Computed properties of TaNi6Ge (P4/mmm)

TaNi6Ge was modelled from TaNi6Ga (P4/mmm) by replacing Ga by Ge.

How was it computed?
r2SCAN: meta-GGA DFT (VASP), gave the structure
PBEsol: plane-wave DFT (VASP), relaxed for itself
PET-OMat-S: machine-learned potential, relaxed for itself

Computing times, on virtual CPUs of a shared AMD EPYC server
Method | k-points | One run
r2SCAN (VASP) | 11×11×5 | not given
r2SCAN (GPAW) | 11×11×5 | 6.5 min on 8 CPUs
PBEsol (VASP) | 11×11×5 | not given
r2SCAN-L (VASP) | 11×11×5 | not given
LAK (VASP) | 11×11×5 | not given
PET-OMat-S | n/a | under 1 s on 1 CPU
One run is the wall time to compute the 8-atom cell from scratch, at fixed geometry with those k-points, plus any analysis of its bands, orbitals and charges, which differs between methods.

The properties listed below are for a state with no moment on Ni. The density of states is a broadened average over interpolated bands, and can be 20% or more from the value at the Fermi level itself.

What does the calculation predict?
Formation energy (eV/atom): r2SCAN gives −0.286, PBEsol gives −0.354, PET-OMat-S gives −0.310
Volume per atom (Å³): r2SCAN gives 11.56, PBEsol gives 11.45, PET-OMat-S gives 11.87
Bulk modulus (GPa): PET-OMat-S gives 195
Density of states at E_F (states/eV per atom): r2SCAN gives 0.51, PBEsol gives 0.53

It has no band gap in r2SCAN, and the states at the Fermi level are mainly Ni d.

What is known of its stability?
At 0 K, PET-OMat-S finds no imaginary vibration in a supercell of 32 atoms.

Where are the atoms?
The crystal is tetragonal (P4/mmm). Its primitive cell in JSON:
{"lattice_angstrom": [[3.6013, 0.0, 0.0], [0.0, 3.6013, 0.0], [0.0, 0.0, 7.1281]], "species": ["Ni", "Ni", "Ni", "Ni", "Ni", "Ni", "Ge", "Ta"], "fractional": [[0.5, 0.5, 0.0], [0.5, 0.5, 0.5], [0.0, 0.5, 0.2541], [0.0, 0.5, 0.7459], [0.5, 0.0, 0.2541], [0.5, 0.0, 0.7459], [0.0, 0.0, 0.5], [0.0, 0.0, 0.0]]}